Relaxed structures: CdGa2Se2Te2

In CdGa2Se2Te2, one Ga atom in 10 (site 1 of 2) was replaced by Si, Zn or Ge. All runs used one cell of 35 atoms, in which the atoms and the lattice relaxed.

CdGa2Se2Te2 (P1), relaxed in PBEsol:
35
Lattice="2.8452 8.7928 -5.6798 8.7682 -3.1299 -5.6523 -8.9204 2.8378 -5.6588" pbc="T T T"
Cd 2.686 8.498 -16.979
Ga 2.867 5.676 -14.164
Te 1.286 7.394 -12.957
Se 4.23 4.115 -12.871
Se -1.677 10.078 -12.883
Ga -3.115 8.847 -11.355
Ga 2.792 2.884 -11.342
Cd -0.176 5.665 -11.314
Cd 5.715 5.663 -11.317
Se 1.492 4.266 -9.811
Se 7.383 4.264 -9.814
Se -4.414 10.229 -9.824
Te -1.783 1.33 -9.699
Te 4.108 1.328 -9.702
Te -1.799 7.29 -9.714
Te 4.092 7.288 -9.717
Ga 0.006 2.844 -8.499
Ga 5.897 2.841 -8.502
Ga -0.01 8.804 -8.515
Te 4.332 -1.401 -7.28
Te -7.466 4.564 -7.29
Te -1.575 4.561 -7.292
Te 4.316 4.559 -7.295
Se 1.368 1.282 -7.206
Se 7.259 1.28 -7.209
Se 1.352 7.242 -7.221
Ga 5.821 0.049 -5.681
Ga -0.07 0.052 -5.678
Cd 2.854 2.83 -5.653
Ga -0.086 6.012 -5.693
Cd -3.037 2.832 -5.65
Se -1.369 1.434 -4.147
Se 4.522 1.431 -4.149
Te 1.231 4.455 -4.052
Ga 3.036 0.008 -2.838

CdGa2Se2Te2 (P1), relaxed in r2SCAN+D3(BJ)-ATM:
35
Lattice="2.8708 8.8735 -5.6863 8.853 -3.1569 -5.6529 -9.0095 2.8663 -5.666" pbc="T T T"
Cd 2.708 8.576 -16.993
Ga 2.892 5.733 -14.175
Se 4.23 4.176 -12.864
Te 1.327 7.446 -12.95
Se -1.736 10.193 -12.88
Ga 2.814 2.914 -11.35
Ga -3.151 8.931 -11.366
Cd -0.179 5.716 -11.324
Cd 5.769 5.713 -11.326
Se 1.487 4.275 -9.832
Se 7.435 4.272 -9.834
Se -4.479 10.292 -9.848
Te -1.78 1.38 -9.728
Te 4.169 1.377 -9.729
Te -1.797 7.394 -9.745
Te 4.152 7.391 -9.747
Ga 0.004 2.873 -8.506
Ga 5.953 2.87 -8.508
Ga -0.013 8.887 -8.524
Te 4.405 -1.431 -7.265
Te -7.509 4.589 -7.28
Te -1.56 4.586 -7.281
Te 4.388 4.583 -7.282
Se 1.342 1.316 -7.196
Se 7.29 1.313 -7.197
Se 1.325 7.33 -7.213
Ga -0.074 0.054 -5.681
Ga 5.875 0.051 -5.683
Cd -3.067 2.856 -5.656
Cd 2.882 2.853 -5.657
Ga -0.09 6.068 -5.699
Se -1.401 1.415 -4.164
Se 4.548 1.412 -4.165
Te 1.264 4.531 -4.078
Ga 3.065 0.01 -2.839

CdGa2Se2Te2 (P1), relaxed in HSE06:
35
Lattice="2.9001 8.9455 -5.6899 8.9408 -3.2063 -5.6948 -9.0979 2.8769 -5.6874" pbc="T T T"
Ga 2.916 5.744 -14.236
Te 1.368 7.47 -12.995
Se 4.256 4.206 -12.898
Cd -0.164 -0.322 -11.37
Ga 2.843 2.898 -11.404
Cd 5.827 5.75 -11.371
Cd -0.181 5.753 -11.369
Ga -3.181 8.975 -11.401
Se 1.482 4.257 -9.898
Se 7.489 4.254 -9.9
Se -4.542 10.334 -9.895
Te -1.778 1.375 -9.779
Te 4.229 1.372 -9.781
Te -1.795 7.449 -9.778
Te 4.212 7.446 -9.78
Ga -0.001 2.873 -8.544
Ga 6.007 2.87 -8.546
Ga -0.017 8.947 -8.543
Te 4.475 -1.479 -7.307
Te -7.556 4.602 -7.302
Te -1.549 4.599 -7.304
Te 4.458 4.596 -7.306
Se -4.668 1.338 -7.204
Se 1.339 1.335 -7.206
Se 7.347 1.332 -7.208
Se 1.323 7.409 -7.205
Ga -0.074 0.027 -5.713
Ga 5.933 0.024 -5.715
Cd -3.097 2.882 -5.678
Cd 2.91 2.879 -5.68
Ga -0.091 6.101 -5.711
Se -1.435 1.386 -4.207
Se 4.572 1.383 -4.209
Te 1.295 4.575 -4.088
Ga 3.09 -0.001 -2.855

Si substituting for Ga (site 1 of 2) in CdGa2Se2Te2 (P1), 1 in 10, relaxed in r2SCAN:
35
Lattice="2.9003 8.9862 -5.764 8.9108 -3.1537 -5.679 -9.0648 2.9101 -5.713" pbc="T T T"
Ga 2.917 5.849 -14.303
Te 1.366 7.596 -13.1
Se 4.265 4.294 -12.977
Se -1.745 10.346 -12.991
Ga 2.859 3.005 -11.47
Cd -0.181 5.878 -11.497
Ga -3.155 9.056 -11.476
Cd -0.135 -0.231 -11.355
Cd 5.829 5.824 -11.423
Se 1.476 4.396 -9.987
Se -4.508 10.408 -9.961
Se 7.475 4.321 -9.945
Te 4.206 1.446 -9.84
Te -1.747 1.507 -9.772
Te 4.194 7.441 -9.786
Te -1.787 7.515 -9.848
Ga 5.992 2.924 -8.591
Si 0.072 2.977 -8.596
Ga -0.019 9.023 -8.605
Te -1.541 4.632 -7.379
Te 4.423 -1.4 -7.288
Te 4.436 4.634 -7.336
Te -7.552 4.652 -7.34
Se 1.325 7.481 -7.259
Se 1.261 1.412 -7.205
Se 7.316 1.371 -7.246
Ga -0.06 6.141 -5.775
Ga -0.058 0.013 -5.666
Ga 5.905 0.102 -5.714
Cd -3.053 2.877 -5.709
Cd 2.929 2.896 -5.701
Se -1.423 1.41 -4.186
Se 4.546 1.419 -4.18
Te 1.286 4.595 -4.141
Ga 3.069 -0.004 -2.843

Si substituting for Ga (site 1 of 2) in CdGa2Se2Te2 (P1), 1 in 10, relaxed in PBEsol:
35
Lattice="2.8514 8.8415 -5.745 8.7464 -3.0875 -5.6435 -8.8942 2.8657 -5.6812" pbc="T T T"
Ga 2.87 5.759 -14.228
Te 1.291 7.505 -13.059
Se -1.67 10.152 -12.968
Se 4.233 4.201 -12.915
Ga 2.811 2.964 -11.381
Cd -0.165 5.793 -11.414
Cd 5.737 5.754 -11.376
Ga -3.087 8.918 -11.418
Cd -0.121 -0.214 -11.286
Se 7.384 4.328 -9.876
Se 1.469 4.374 -9.861
Se -4.386 10.291 -9.878
Te 4.112 1.38 -9.751
Te -1.785 7.356 -9.762
Te -1.763 1.42 -9.671
Te 4.079 7.283 -9.724
Si 0.048 2.924 -8.562
Ga -0.006 8.89 -8.571
Ga 5.907 2.891 -8.548
Te -1.547 4.582 -7.375
Te 4.308 -1.316 -7.264
Te -7.469 4.624 -7.316
Te 4.315 4.602 -7.338
Se 1.363 7.329 -7.265
Se 7.252 1.326 -7.23
Se 1.272 1.369 -7.238
Ga -0.042 6.051 -5.754
Ga 5.818 0.124 -5.67
Cd -2.992 2.827 -5.696
Cd 2.869 2.861 -5.704
Ga -0.059 0.023 -5.643
Se -1.359 1.454 -4.144
Se 4.479 1.47 -4.145
Te 1.224 4.466 -4.102
Ga 3.003 0.014 -2.834

Si substituting for Ga (site 1 of 2) in CdGa2Se2Te2 (P1), 1 in 10, relaxed in r2SCAN+D3(BJ)-ATM:
35
Lattice="2.8773 8.9203 -5.76 8.8309 -3.1153 -5.6559 -8.982 2.8928 -5.6972" pbc="T T T"
Ga 2.899 5.824 -14.267
Te 1.342 7.565 -13.076
Se 4.248 4.263 -12.957
Se -1.716 10.261 -12.98
Cd -0.174 5.842 -11.474
Ga -3.124 8.998 -11.452
Ga 2.836 3.011 -11.436
Cd 5.782 5.794 -11.397
Cd -0.131 -0.211 -11.315
Se 1.489 4.416 -9.95
Se 7.422 4.326 -9.902
Se -4.449 10.355 -9.931
Te 4.155 1.441 -9.809
Te 4.143 7.38 -9.756
Te -1.778 7.455 -9.825
Te -1.744 1.497 -9.731
Ga 5.94 2.916 -8.568
Si 0.086 2.968 -8.573
Ga -0.014 8.963 -8.59
Te -1.542 4.614 -7.366
Te 4.368 -1.359 -7.265
Te -7.5 4.638 -7.324
Te 4.376 4.612 -7.319
Se 1.327 7.414 -7.257
Se 1.267 1.374 -7.196
Se 7.265 1.354 -7.24
Ga -0.062 6.104 -5.764
Ga 5.858 0.116 -5.691
Cd -3.022 2.855 -5.699
Cd 2.895 2.867 -5.69
Ga -0.057 0.018 -5.643
Se -1.396 1.423 -4.162
Se 4.517 1.436 -4.155
Te 1.262 4.552 -4.131
Ga 3.041 0.005 -2.834

Si substituting for Ga (site 1 of 2) in CdGa2Se2Te2 (P1), 1 in 10, relaxed in HSE06:
35
Lattice="2.9058 8.9892 -5.765 8.9237 -3.1698 -5.7056 -9.0699 2.9056 -5.7162" pbc="T T T"
Ga 2.931 5.839 -14.336
Te 1.388 7.588 -13.127
Se 4.288 4.291 -13.015
Se -1.739 10.344 -12.996
Ga 2.872 2.998 -11.513
Cd -0.172 5.875 -11.529
Ga -3.154 9.043 -11.491
Cd -0.131 -0.235 -11.387
Cd 5.834 5.82 -11.443
Se 7.474 4.299 -9.969
Se 1.495 4.392 -10.044
Se -4.511 10.401 -9.983
Te 4.213 1.438 -9.874
Te -1.777 7.506 -9.867
Te -1.725 1.507 -9.792
Te 4.207 7.426 -9.786
Ga 5.991 2.908 -8.611
Si 0.099 2.974 -8.61
Ga -0.024 9.015 -8.609
Te -7.539 4.643 -7.353
Te -1.528 4.621 -7.384
Te 4.44 -1.419 -7.309
Se 7.32 1.365 -7.261
Te 4.446 4.614 -7.341
Se 1.265 1.389 -7.19
Se 1.319 7.487 -7.248
Ga -0.071 6.137 -5.773
Ga -0.055 -0.011 -5.667
Ga 5.915 0.084 -5.73
Cd -3.055 2.881 -5.712
Cd 2.922 2.887 -5.703
Se -1.433 1.388 -4.198
Se 4.551 1.4 -4.197
Te 1.295 4.603 -4.141
Ga 3.075 -0.015 -2.853

Zn substituting for Ga (site 1 of 2) in CdGa2Se2Te2 (P1), 1 in 10, relaxed in r2SCAN:
35
Lattice="2.8895 8.8003 -5.6625 8.9213 -3.201 -5.7325 -9.0793 2.8126 -5.6943" pbc="T T T"
Ga 2.913 5.62 -14.268
Se 4.275 4.072 -12.971
Te 1.365 7.357 -13.014
Se -1.74 10.06 -12.873
Ga 2.821 2.845 -11.448
Cd -0.176 5.577 -11.42
Cd 5.786 5.599 -11.385
Ga -3.191 8.788 -11.383
Se 1.522 4.2 -9.96
Se 7.477 4.183 -9.876
Se -4.52 10.186 -9.898
Te -1.75 1.287 -9.797
Te 4.185 1.298 -9.809
Te -1.772 7.249 -9.784
Te 4.182 7.247 -9.744
Zn 0.048 2.811 -8.554
Ga 5.972 2.782 -8.563
Ga -0.021 8.783 -8.524
Te 4.429 -1.499 -7.37
Te -7.53 4.514 -7.319
Te -1.541 4.53 -7.302
Te 4.423 4.495 -7.282
Se 1.374 1.248 -7.197
Se 7.313 1.24 -7.229
Se 1.317 7.253 -7.187
Cd 8.875 -3.175 -5.735
Ga 5.893 -0.07 -5.722
Ga -0.055 0.021 -5.721
Cd 2.861 2.769 -5.658
Cd -3.108 2.858 -5.689
Ga -0.149 6.002 -5.687
Se 4.59 1.331 -4.206
Se -1.431 1.368 -4.216
Te 1.288 4.498 -4.062
Ga 3.089 -0.041 -2.866

Zn substituting for Ga (site 1 of 2) in CdGa2Se2Te2 (P1), 1 in 10, relaxed in PBEsol:
35
Lattice="2.827 8.6631 -5.6549 8.7441 -3.1416 -5.702 -8.8974 2.7819 -5.6736" pbc="T T T"
Ga 2.851 5.548 -14.208
Te 1.276 7.284 -12.996
Se 4.239 3.987 -12.947
Se -1.657 9.884 -12.871
Ga 2.764 2.819 -11.396
Cd -0.171 5.513 -11.366
Ga -3.128 8.671 -11.352
Cd 5.673 5.523 -11.345
Se 1.518 4.195 -9.879
Se 7.363 4.179 -9.819
Se -4.403 10.088 -9.84
Te -1.756 1.245 -9.721
Te 4.066 1.244 -9.745
Te -1.784 7.106 -9.725
Te 4.055 7.097 -9.697
Zn 0.045 2.777 -8.517
Ga 5.856 2.752 -8.531
Ga -0.024 8.656 -8.5
Te 4.293 -1.427 -7.357
Te -7.437 4.487 -7.314
Te -1.561 4.492 -7.314
Te 4.279 4.465 -7.289
Se 1.397 1.201 -7.215
Se 7.225 1.201 -7.231
Se 1.343 7.11 -7.203
Cd 8.696 -3.12 -5.694
Ga 5.785 -0.05 -5.696
Ga -0.05 0.028 -5.704
Cd -3.042 2.817 -5.67
Ga -0.144 5.912 -5.68
Cd 2.806 2.729 -5.647
Se -1.367 1.404 -4.176
Se 4.529 1.373 -4.164
Te 1.223 4.379 -4.035
Ga 3.025 -0.032 -2.853

Zn substituting for Ga (site 1 of 2) in CdGa2Se2Te2 (P1), 1 in 10, relaxed in r2SCAN+D3(BJ)-ATM:
35
Lattice="2.8667 8.7422 -5.6517 8.8521 -3.1682 -5.7029 -9.0085 2.8005 -5.6737" pbc="T T T"
Ga 2.891 5.599 -14.213
Te 1.335 7.328 -12.973
Se 4.254 4.043 -12.934
Se -1.713 9.988 -12.848
Ga 2.799 2.844 -11.4
Cd -0.175 5.546 -11.377
Cd 5.742 5.567 -11.345
Ga -3.167 8.744 -11.348
Se 1.524 4.204 -9.905
Se -4.472 10.143 -9.855
Te 4.141 1.292 -9.764
Se 7.432 4.185 -9.826
Te -1.749 1.283 -9.749
Te -1.771 7.202 -9.749
Te 4.138 7.198 -9.71
Zn 0.051 2.804 -8.52
Ga 5.928 2.775 -8.53
Ga -0.018 8.732 -8.5
Te 4.38 -1.468 -7.34
Te -7.489 4.5 -7.297
Te -1.546 4.516 -7.285
Te 4.371 4.482 -7.263
Se 1.377 1.23 -7.186
Se 7.27 1.225 -7.213
Se 1.321 7.192 -7.182
Cd 8.805 -3.149 -5.704
Ga 5.848 -0.056 -5.696
Ga -0.054 0.031 -5.697
Cd -3.081 2.838 -5.67
Ga -0.148 5.969 -5.673
Cd 2.839 2.752 -5.64
Se 4.568 1.35 -4.177
Se -1.406 1.383 -4.187
Te 1.265 4.459 -4.049
Ga 3.067 -0.033 -2.853

Zn substituting for Ga (site 1 of 2) in CdGa2Se2Te2 (P1), 1 in 10, relaxed in HSE06:
35
Lattice="2.916 8.8128 -5.6544 8.9492 -3.2067 -5.7537 -9.0955 2.7959 -5.684" pbc="T T T"
Ga 2.941 5.613 -14.281
Se 4.305 4.078 -12.972
Te 1.402 7.358 -13.019
Se -1.72 10.057 -12.848
Ga 2.85 2.831 -11.465
Cd -0.153 5.578 -11.424
Cd 5.822 5.611 -11.391
Ga -3.18 8.776 -11.373
Se 1.55 4.189 -9.979
Se 7.504 4.171 -9.889
Se -4.512 10.173 -9.891
Te -1.743 1.252 -9.798
Te 4.215 1.289 -9.819
Te -1.748 7.237 -9.77
Te 4.218 7.246 -9.733
Zn 0.062 2.8 -8.575
Ga 5.998 2.774 -8.576
Ga -0.006 8.785 -8.517
Te 4.452 -1.512 -7.388
Te -7.527 4.499 -7.316
Te -1.53 4.532 -7.301
Te 4.459 4.492 -7.285
Se 1.388 1.249 -7.181
Se 7.338 1.246 -7.225
Se 1.334 7.269 -7.167
Cd 8.909 -3.169 -5.763
Ga 5.913 -0.083 -5.735
Ga -0.046 0.008 -5.722
Cd 2.881 2.78 -5.655
Cd -3.107 2.86 -5.69
Ga -0.137 6.007 -5.682
Se -1.439 1.348 -4.223
Se 4.605 1.314 -4.216
Te 1.306 4.506 -4.054
Ga 3.096 -0.048 -2.873

Ge substituting for Ga (site 1 of 2) in CdGa2Se2Te2 (P1), 1 in 10, spin-polarized, relaxed in r2SCAN:
35
Lattice="2.8912 8.944 -5.7686 8.9064 -3.1632 -5.7105 -9.0638 2.8938 -5.7358" pbc="T T T"
Ga 2.915 5.82 -14.363
Se 4.282 4.261 -13.068
Te 1.374 7.551 -13.122
Se -1.753 10.287 -13.017
Ga 2.865 2.999 -11.546
Cd -0.189 5.809 -11.548
Cd 5.804 5.785 -11.469
Ga -3.173 9.002 -11.511
Se 1.563 4.433 -10.083
Se -4.52 10.375 -10.013
Te -1.822 1.407 -9.871
Te 4.179 1.44 -9.882
Se 7.449 4.316 -9.948
Te -1.789 7.461 -9.901
Te 4.189 7.407 -9.809
Ge 0.082 2.919 -8.613
Ga 5.961 2.906 -8.615
Ga -0.03 8.958 -8.632
Te 4.411 -1.425 -7.356
Te -7.532 4.63 -7.374
Se 7.294 1.344 -7.286
Te 4.407 4.593 -7.33
Te -1.602 4.651 -7.345
Se 1.298 7.41 -7.285
Se 1.405 1.242 -7.15
Ga 5.886 0.061 -5.762
Ga -0.109 6.13 -5.76
Cd 8.901 -3.152 -5.715
Ga -0.054 0.007 -5.674
Cd -3.078 2.871 -5.703
Cd 2.909 2.864 -5.664
Se -1.423 1.398 -4.203
Se 4.577 1.393 -4.191
Te 1.273 4.596 -4.136
Ga 3.085 -0.006 -2.856

Ge substituting for Ga (site 1 of 2) in CdGa2Se2Te2 (P1), 1 in 10, spin-polarized, relaxed in PBEsol:
35
Lattice="2.8443 8.793 -5.7409 8.7538 -3.1043 -5.6786 -8.9049 2.8457 -5.7011" pbc="T T T"
Ga 2.872 5.716 -14.283
Te 1.304 7.446 -13.075
Se 4.264 4.151 -13.016
Se -1.67 10.082 -12.979
Ga 2.825 2.949 -11.468
Cd -0.173 5.706 -11.462
Cd 5.711 5.689 -11.41
Ga -3.11 8.858 -11.448
Se 1.575 4.402 -9.974
Se 7.364 4.306 -9.868
Se -4.408 10.249 -9.928
Te -1.833 1.332 -9.78
Te 4.085 1.373 -9.792
Te -1.785 7.297 -9.818
Te 4.08 7.24 -9.744
Ge 0.07 2.874 -8.563
Ga 5.877 2.862 -8.566
Ga -0.022 8.818 -8.588
Te 4.285 -1.36 -7.339
Se 7.228 1.289 -7.266
Te 4.292 4.549 -7.32
Te -7.452 4.584 -7.347
Te -1.63 4.616 -7.333
Se 1.331 7.253 -7.281
Se 1.431 1.195 -7.166
Cd 8.744 -3.096 -5.676
Ga -0.052 0.015 -5.658
Ga 5.787 0.066 -5.724
Cd -3.023 2.827 -5.68
Ga -0.102 6.033 -5.735
Cd 2.86 2.816 -5.65
Se -1.362 1.432 -4.163
Se 4.523 1.426 -4.143
Te 1.217 4.468 -4.095
Ga 3.025 -0.002 -2.843

Ge substituting for Ga (site 1 of 2) in CdGa2Se2Te2 (P1), 1 in 10, spin-polarized, relaxed in r2SCAN+D3(BJ)-ATM:
35
Lattice="2.8717 8.8849 -5.756 8.8403 -3.1293 -5.681 -8.9953 2.8789 -5.7131" pbc="T T T"
Ga 2.897 5.797 -14.308
Te 1.349 7.521 -13.079
Se 4.264 4.232 -13.028
Se -1.727 10.212 -12.986
Ga 2.846 2.999 -11.496
Cd -0.186 5.775 -11.506
Ga -3.147 8.953 -11.472
Cd 5.763 5.754 -11.428
Se 1.568 4.442 -10.028
Se -4.472 10.328 -9.969
Se 7.407 4.317 -9.898
Te -1.783 7.41 -9.863
Te -1.817 1.403 -9.818
Te 4.137 1.434 -9.837
Te 4.148 7.354 -9.77
Ge 0.091 2.912 -8.577
Ga 5.92 2.898 -8.581
Ga -0.025 8.906 -8.606
Te 4.363 -1.392 -7.325
Se 7.252 1.328 -7.269
Te -7.493 4.616 -7.35
Te -1.605 4.635 -7.328
Te 4.359 4.576 -7.308
Se 1.302 7.351 -7.274
Se 1.413 1.218 -7.137
Cd 8.835 -3.121 -5.683
Ga 5.843 0.074 -5.733
Cd -3.052 2.852 -5.685
Ga -0.107 6.094 -5.745
Ga -0.053 0.015 -5.648
Cd 2.887 2.842 -5.647
Se -1.398 1.412 -4.174
Se 4.554 1.408 -4.16
Te 1.253 4.556 -4.122
Ga 3.062 0.001 -2.842

Ge substituting for Ga (site 1 of 2) in CdGa2Se2Te2 (P1), 1 in 10, spin-polarized, relaxed in HSE06:
35
Lattice="2.8999 8.9545 -5.7577 8.9305 -3.1826 -5.7253 -9.0857 2.8895 -5.7342" pbc="T T T"
Ga 2.924 5.803 -14.367
Se 4.293 4.256 -13.062
Te 1.391 7.538 -13.122
Se -1.758 10.297 -13
Ga 2.875 2.973 -11.553
Cd -0.185 5.808 -11.543
Cd 5.821 5.785 -11.471
Ga -3.179 8.995 -11.506
Se 1.559 4.4 -10.091
Se 7.463 4.295 -9.963
Se -4.537 10.368 -10.014
Te -1.818 1.393 -9.877
Te 4.202 1.424 -9.889
Te -1.785 7.462 -9.894
Te 4.208 7.408 -9.807
Ge 0.074 2.909 -8.615
Ga 5.977 2.894 -8.619
Ga -0.032 8.963 -8.624
Te 4.434 -1.445 -7.37
Te -7.539 4.622 -7.374
Se 7.313 1.346 -7.28
Te -1.596 4.649 -7.345
Te 4.431 4.588 -7.333
Se 1.298 7.427 -7.266
Se 1.402 1.25 -7.151
Ga 5.902 0.043 -5.77
Ga -0.108 6.127 -5.754
Cd 8.924 -3.162 -5.729
Ga -0.054 -0.008 -5.683
Cd -3.086 2.876 -5.706
Cd 2.917 2.869 -5.668
Se -1.434 1.381 -4.217
Se 4.581 1.375 -4.206
Te 1.285 4.601 -4.13
Ga 3.09 -0.015 -2.861
